Relaxed structures: LiAu2

One point defect at a time was put into strained LiAu2: Li vacancy; Au vacancy; Li interstitial. The perfect cell has 27 atoms. Its lattice was held, and the atoms relaxed.

LiAu2 (P-3m1), under +1.2% of biaxial strain in the (0001) plane ({111} on the underlying cubic axes), relaxed in PBEsol:
{"group": "P-3m1", "cell": {"a": 2.858, "c": 6.792}, "sites": [["Au", "2d", "1/3", "2/3", 0.3129], ["Li", "1a", 0, 0, 0]]}

A neutral Li vacancy in LiAu2 (P-3m1), under +1.2% of biaxial strain in the (0001) plane ({111} on the underlying cubic axes), 27-atom cell, relaxed in PBEsol:
{"group": "R-3m", "cell": {"a": 8.573, "c": 20.376}, "sites": [["Au", "18h", 0.1101, 0.2202, 0.8943], ["Au", "18h", 0.1102, 0.5551, 0.2283], ["Au", "18h", 0.1107, 0.5553, 0.8978], ["Li", "6c", 0, 0, 0.3351], ["Li", "18f", 0, 0.3217, 0]]}

A neutral Au vacancy in LiAu2 (P-3m1), under +1.2% of biaxial strain in the (0001) plane ({111} on the underlying cubic axes), 27-atom cell, relaxed in PBEsol:
{"group": "R3m", "cell": {"a": 8.573, "c": 20.376}, "sites": [["Au", "3a", 0, 0, 0.3399], ["Au", "3a", 0, 0, 0.6736], ["Au", "9b", 0.1099, 0.2198, 0.884], ["Au", "9b", 0.1107, 0.5553, 0.2163], ["Au", "9b", 0.1108, 0.2217, 0.2148], ["Au", "18c", 0.0003, 0.3271, 0.0065], ["Li", "9b", 0.2204, 0.4407, 0.7768], ["Li", "9b", 0.2214, 0.1107, 0.4445], ["Li", "9b", 0.2216, 0.4432, 0.4438]]}

A neutral Li interstitial in LiAu2 (P-3m1), under +1.2% of biaxial strain in the (0001) plane ({111} on the underlying cubic axes), 27-atom cell, relaxed in PBEsol:
{"group": "R-3m", "cell": {"a": 8.573, "c": 20.376}, "sites": [["Au", "18h", 0.0952, 0.5476, 0.2386], ["Au", "18h", 0.1089, 0.5545, 0.8934], ["Au", "18h", 0.1101, 0.555, 0.5629], ["Li", "3a", 0, 0, 0], ["Li", "3b", 0, 0, 0.5], ["Li", "6c", 0, 0, 0.329], ["Li", "18f", 0, 0.3377, 0]]}
